Orthorhombic WMoSi4 from first principles

The starting structure is that of WSi2 (I4/mmm), with 1/2 of the W replaced by Mo in one ordered arrangement.

PBEsol: plane-wave DFT (Quantum ESPRESSO), gave the structure
PET-OMat-S: machine-learned potential, relaxed for itself

Computing times, on virtual CPUs of a shared server
Method | k-points | One run
PBEsol (Quantum ESPRESSO) | 8×8×4 | 4.4 min on 8 CPUs
PET-OMat-S | n/a | under 1 s on 1 CPU
One run is the wall time to compute the 12-atom cell from scratch, at fixed geometry with those k-points, plus any analysis of its bands, orbitals and charges, which differs between methods.

The density of states is a broadened average over interpolated bands, and can be 20% or more from the value at the Fermi level itself.

The crystal is orthorhombic (Cmme). Its primitive cell in extended XYZ format, in Å:
12
Lattice="2.2607 -3.9088 0 2.2607 3.9088 0 0 0 9.0416" pbc="T T T"
Si 2.261 3.245 5.646
Si 2.261 0.664 5.646
Si 2.261 -0.662 7.906
Si 2.261 -3.247 7.906
Si 2.261 3.247 1.135
Si 2.261 0.662 1.135
Si 2.261 -0.664 3.396
Si 2.261 -3.245 3.396
Mo 2.261 -1.954 5.648
Mo 2.261 1.954 3.394
W 2.261 1.954 7.908
W 2.261 -1.954 1.134

Method | Formation energy (eV/atom) | Volume per atom (Å³) | Bulk modulus (GPa) | Density of states within 0.4 eV of E_F (states/eV per atom)
PBEsol | −0.528 | 13.32 | n/a | 0.12
PET-OMat-S | −0.410 | 13.63 | 209 | n/a

It has no band gap in PBEsol, and the states at the Fermi level are mainly Mo d and W d.

At 0 K, PET-OMat-S finds no imaginary vibration in a supercell of 48 atoms.